Trigonal Zn2V2Nb2O9 from first principles

The starting structure is that of Mn2Zn2Nb2O9 (P3c1), with Mn replaced by V.

VASP relaxed the atoms and the lattice in PBE+U, with PBE PAW potentials (O, V_pv, Zn, Nb_pv), a 520 eV cutoff, Gaussian smearing of 0.05 eV, U = 3.25 eV on V d and 5×5×2 k-points along the computed cell's own vectors. r2SCAN was run once at that geometry, with no U, from the same starting spins. The spins are collinear and spin–orbit coupling is left out, so no moment has an orbital part. An atom's moment is the part within a sphere round it, so the atoms' moments needn't add up to the cell's. In a test, such moments on V to Ni lay typically 0.2 to 0.4 μB from measured ordered moments. In a test, a search of spin orders like the one below ended with antiparallel spins for three in four known antiferromagnets, and with parallel ones for seven in eight ferromagnets.

Computing times, on virtual CPUs of a shared Intel Xeon server
Method | k-points | Work | Runs | Total CPU time
PBE+U (VASP) | 5×5×2 | 1 cell of 30 atoms, relaxed | 15 | 6.7 h
r2SCAN (VASP) | 5×5×2 | 1 cell of 30 atoms, fixed geometry | 1 | 59 min
A total includes any relaxation, mostly from another method's geometry, and further runs for band edges, spin states, other properties or references, whose cells and meshes can differ.

The PBE+U formation energy is against the pure elements, each relaxed by the same method but with no U on V. It includes the fitted corrections of Wang et al. (2021) that the Materials Project uses: −0.687 eV for each O and −1.700 eV for each V. In a test on known compounds, such values lay typically 0.05 eV per atom from measured enthalpies, and over 0.18 in one case of ten. It doesn't show whether the crystal is stable against other compounds.

The crystal is trigonal (P-3c1). Its 30-atom cell in fractional coordinates:
a, b, c = 5.319, 5.319, 14.5 Å; α, β, γ = 90°, 90°, 120°
O 0.6803 0.6691 0.5859
O 0 0.7154 0.753
O 0.6691 0.9888 0.4202
O 0.3197 0.3309 0.4202
O 0.9888 0.3197 0.5859
O 0.7154 0.7154 0.253
O 0.0112 0.3309 0.9202
O 0.3309 0.0112 0.5859
O 0.3309 0.3197 0.0859
O 0.0112 0.6803 0.4202
O 0.6691 0.6803 0.9202
O 0.6803 0.0112 0.0859
O 0.7154 0 0.753
O 0.2846 0.2846 0.753
O 0.2846 0 0.253
O 0.9888 0.6691 0.0859
O 0 0.2846 0.253
O 0.3197 0.9888 0.9202
V 0.3333 0.6667 0.0068
V 0.3333 0.6667 0.5068
V 0.6667 0.3333 0.9992
V 0.6667 0.3333 0.4992
Zn 0.6667 0.3333 0.7273
Zn 0.3333 0.6667 0.2787
Zn 0.3333 0.6667 0.7787
Zn 0.6667 0.3333 0.2273
Nb 0 0 0.6401
Nb 0 0 0.1401
Nb 0 0 0.866
Nb 0 0 0.366

Spin moments in μB, in the same order of atoms:
PBE+U: 0.00 0.00 0.00 0.00 0.00 0.00 0.00 0.00 0.00 0.00 0.00 0.00 0.00 0.00 0.00 0.00 0.00 0.00 2.58 −2.58 −2.58 2.58 0.00 0.00 0.00 0.00 0.00 0.00 0.00 0.00
r2SCAN: 0.00 0.00 0.00 0.00 0.00 0.00 0.00 0.00 0.00 0.00 0.00 0.00 0.00 0.00 0.00 0.00 0.00 0.00 2.44 −2.44 −2.44 2.44 0.00 0.00 0.00 0.00 0.00 0.00 0.00 0.00

Property | Method and value
Net spin moment of the 30-atom cell | PBE+U gives 0.00 μB, r2SCAN gives 0.00 μB
Formation energy | PBE+U gives −2.479 eV/atom
Volume | PBE+U gives 11.84 Å³ per atom

In PBE+U the state given has antiparallel spins that cancel, and a gap at the computed k-points. Its spins started with sizes of 3 μB on V. The crystal was first relaxed from a start with parallel spins, and two other patterns of signs were then tried at that geometry. The lower lay 112 meV per atom of V below the first state, so it was relaxed in its turn and is the one given. The first had parallel spins, with a net moment of 11.97 μB for this cell. An order that wasn't tried may lie lower. The relaxation kept the symmetry of the atoms and their starting spins. Any distortions of under 0.02 Å were then averaged out. The crystal started in the space group P3c1 and ended in P-3c1. That change may belong to this one state at 0 K, and need not be seen in a sample.